Relaxed structures: InGaAl2P2Sb2

Films of InGaAl2P2Sb2 with (010) faces were cut to different thicknesses. Each has the bulk's composition, and bare surfaces. Indices refer to the conventional cell of the ordered crystal (Cm). The in-plane lattice was held at the bulk's, and all atoms relaxed.

The (010) surface of InGaAl2P2Sb2 (Cm), 4.1 Å film, relaxed in r2SCAN (VASP):
16
Lattice="13.7271 -0.0023 0 -0.0619 7.2348 0 0 0 15.0749" pbc="T T F"
Sb 7.837 1.148 5.653
Sb 4.202 6.166 5.913
P 11.439 6.075 6.654
Ga 6.71 6.256 6.703
P 0.967 1.067 7.118
In 10.165 0.902 7.151
Al 3.289 0.943 7.314
Al 6.647 2.756 7.371
Al 13.48 6.372 7.704
Al 10.122 4.559 7.761
In 3.27 4.52 7.924
P 7.8 4.683 7.957
P 4.606 2.459 8.421
Ga 13.604 2.637 8.372
Sb 11.097 2.548 9.162
Sb 0.943 4.767 9.421

The (010) surface of InGaAl2P2Sb2 (Cm), 4.1 Å film, relaxed in PBEsol (VASP):
16
Lattice="13.6771 0.0003 0 -0.0604 7.2046 0 0 0 15.0749" pbc="T T F"
Sb 7.799 1.138 5.667
Sb 4.207 6.145 5.91
P 11.387 6.067 6.591
Ga 6.696 6.216 6.743
P 0.967 1.06 7.045
In 10.117 0.907 7.169
Al 3.288 0.941 7.332
Al 6.612 2.744 7.394
Al 10.097 4.543 7.743
Al 13.421 6.346 7.681
In 3.248 4.509 7.906
P 7.776 4.662 8.03
Ga 13.565 2.614 8.332
P 4.579 2.464 8.484
Sb 11.076 2.543 9.165
Sb 0.931 4.741 9.408

The (010) surface of InGaAl2P2Sb2 (Cm), 6.2 Å film, relaxed in r2SCAN (VASP):
24
Lattice="13.7271 -0.0023 0 -0.0619 7.2348 0 0 0 17.1497" pbc="T T F"
Sb 7.49 1.518 6.128
Sb 4.357 5.75 6.055
P 0.995 1.133 6.518
P 11.18 6.018 6.465
In 10.123 0.991 6.741
Al 13.403 6.456 6.941
Al 3.25 0.723 6.978
Ga 6.728 6.357 6.958
Ga 0.264 2.077 8.575
P 4.34 2.154 8.575
Al 6.858 2.521 8.575
Sb 11.379 2.662 8.575
Sb 0.82 4.689 8.575
In 3.619 4.678 8.575
P 7.815 4.933 8.575
Al 10.392 5.189 8.575
Al 3.25 0.723 10.172
Ga 6.728 6.357 10.192
Al 13.403 6.456 10.209
In 10.123 0.991 10.409
P 0.995 1.133 10.632
P 11.18 6.018 10.684
Sb 7.49 1.518 11.022
Sb 4.357 5.75 11.094

The (010) surface of InGaAl2P2Sb2 (Cm), 6.2 Å film, relaxed in PBEsol (VASP):
24
Lattice="13.6771 0.0003 0 -0.0604 7.2046 0 0 0 17.1497" pbc="T T F"
Sb 7.446 1.523 6.125
Sb 4.358 5.688 6.054
P 11.114 6.011 6.445
P 1.001 1.138 6.491
In 10.07 1.012 6.78
Al 3.246 0.679 6.999
Ga 6.71 6.338 6.977
Al 13.334 6.453 6.973
Ga 0.302 2.014 8.575
P 4.329 2.14 8.575
Al 6.837 2.507 8.575
Sb 11.375 2.687 8.575
Sb 0.809 4.652 8.575
In 3.614 4.656 8.575
P 7.797 4.907 8.575
Al 10.354 5.213 8.575
Al 3.246 0.679 10.151
Ga 6.71 6.338 10.173
Al 13.334 6.453 10.177
In 10.07 1.012 10.369
P 1.001 1.138 10.659
P 11.114 6.011 10.704
Sb 7.446 1.523 11.025
Sb 4.358 5.688 11.096

The (010) surface of InGaAl2P2Sb2 (Cm), 8.3 Å film, relaxed in r2SCAN (VASP):
32
Lattice="13.7271 -0.0023 0 -0.0619 7.2348 0 0 0 19.2246" pbc="T T F"
Sb 7.512 1.395 5.938
Sb 4.311 5.95 5.92
P 11.191 5.964 6.531
In 10.073 0.906 6.811
P 0.979 1.146 6.794
Ga 6.704 6.32 6.934
Al 3.247 0.774 7.164
Al 13.343 6.491 7.167
Al 6.818 2.522 8.298
In 3.508 4.725 8.297
P 7.805 4.815 8.429
Al 10.337 5.028 8.529
P 4.354 2.317 8.585
Ga 0.19 2.206 8.738
Sb 11.301 2.523 8.655
Sb 0.78 4.779 8.757
Sb 7.675 1.161 10.468
Ga 7.023 5.823 10.487
P 11.187 5.934 10.639
Sb 4.407 6.142 10.569
Al 3.504 1.412 10.696
P 0.972 1.199 10.795
In 10.402 1.107 10.928
Al 13.651 6.138 10.926
Al 6.51 2.874 12.058
Al 10.08 4.39 12.06
Ga 13.598 2.701 12.291
In 3.178 4.525 12.414
P 7.812 4.762 12.431
P 4.359 2.347 12.694
Sb 11.205 2.332 13.304
Sb 0.617 5.014 13.286

The (010) surface of InGaAl2P2Sb2 (Cm), 8.3 Å film, relaxed in PBEsol (VASP):
32
Lattice="13.6771 0.0003 0 -0.0604 7.2046 0 0 0 19.2246" pbc="T T F"
Sb 7.475 1.391 5.932
Sb 4.311 5.928 5.901
P 11.128 5.95 6.502
P 0.987 1.146 6.8
In 10.01 0.912 6.87
Ga 6.68 6.301 6.96
Al 3.249 0.728 7.232
Al 13.265 6.487 7.212
Al 6.807 2.508 8.295
In 3.486 4.706 8.261
P 7.795 4.787 8.421
Al 10.31 5.032 8.523
P 4.352 2.326 8.603
Sb 11.263 2.522 8.702
Ga 0.201 2.168 8.758
Sb 0.77 4.744 8.764
Sb 7.639 1.142 10.461
Ga 7.01 5.771 10.466
Sb 4.395 6.124 10.523
P 11.161 5.928 10.621
Al 3.501 1.43 10.701
P 0.986 1.185 10.803
Al 13.615 6.11 10.93
In 10.354 1.104 10.963
Al 6.457 2.885 12.013
Al 10.057 4.33 11.993
Ga 13.548 2.699 12.265
In 3.142 4.515 12.354
P 7.795 4.748 12.425
P 4.32 2.348 12.723
Sb 11.18 2.326 13.324
Sb 0.607 4.993 13.292

The (010) surface of InGaAl2P2Sb2 (Cm), 10.4 Å film, relaxed in r2SCAN (VASP):
40
Lattice="13.7271 -0.0023 0 -0.0619 7.2348 0 0 0 21.2994" pbc="T T F"
Sb 4.37 5.856 5.968
Sb 7.412 1.458 6.082
P 11.116 6.007 6.551
P 0.998 1.109 6.687
In 10.018 0.955 6.763
Al 13.318 6.485 7.043
Al 3.246 0.696 7.138
Ga 6.683 6.353 7.082
In 3.524 4.659 8.344
Al 6.782 2.564 8.458
Sb 11.341 2.629 8.46
Ga 0.202 2.156 8.639
P 4.323 2.232 8.617
Sb 0.77 4.721 8.551
P 7.79 4.87 8.621
Al 10.301 5.093 8.589
P 0.965 1.108 10.65
In 10.4 1.206 10.65
Al 3.45 1.259 10.65
Sb 7.641 1.31 10.65
Ga 7.009 5.948 10.65
Sb 4.384 5.986 10.65
P 11.155 6.027 10.65
Al 13.607 6.121 10.65
Ga 0.202 2.156 12.66
P 4.323 2.232 12.682
Sb 0.77 4.721 12.749
P 7.79 4.87 12.679
Al 10.301 5.093 12.711
Al 6.782 2.564 12.842
Sb 11.341 2.629 12.84
In 3.524 4.659 12.955
Al 3.246 0.696 14.162
Ga 6.683 6.353 14.217
Al 13.318 6.485 14.256
In 10.018 0.955 14.537
P 0.998 1.109 14.612
P 11.116 6.007 14.748
Sb 7.412 1.458 15.217
Sb 4.37 5.856 15.331

The (010) surface of InGaAl2P2Sb2 (Cm), 10.4 Å film, relaxed in PBEsol (VASP):
40
Lattice="13.6771 0.0003 0 -0.0604 7.2046 0 0 0 21.2994" pbc="T T F"
Sb 4.374 5.808 5.971
Sb 7.36 1.453 6.089
P 11.048 5.985 6.536
P 1.005 1.112 6.678
In 9.952 0.958 6.813
Ga 6.656 6.334 7.127
Al 13.24 6.49 7.086
Al 3.243 0.648 7.184
In 3.51 4.643 8.347
Al 6.761 2.553 8.464
Sb 11.321 2.638 8.46
Sb 0.76 4.694 8.548
Ga 0.225 2.127 8.644
P 4.312 2.228 8.625
P 7.771 4.843 8.634
Al 10.268 5.096 8.597
P 0.976 1.097 10.65
In 10.368 1.228 10.65
Al 3.446 1.259 10.65
Sb 7.615 1.296 10.65
Ga 6.993 5.911 10.65
Sb 4.371 5.96 10.65
P 11.121 6.027 10.65
Al 13.563 6.097 10.65
Ga 0.225 2.127 12.655
P 4.312 2.228 12.675
P 7.771 4.843 12.666
Al 10.268 5.096 12.702
Al 6.761 2.553 12.835
Sb 11.321 2.638 12.839
Sb 0.76 4.694 12.751
In 3.51 4.643 12.952
Al 3.243 0.648 14.116
Ga 6.656 6.334 14.173
Al 13.24 6.49 14.213
In 9.952 0.958 14.486
P 1.005 1.112 14.622
P 11.048 5.985 14.763
Sb 7.36 1.453 15.211
Sb 4.374 5.808 15.328
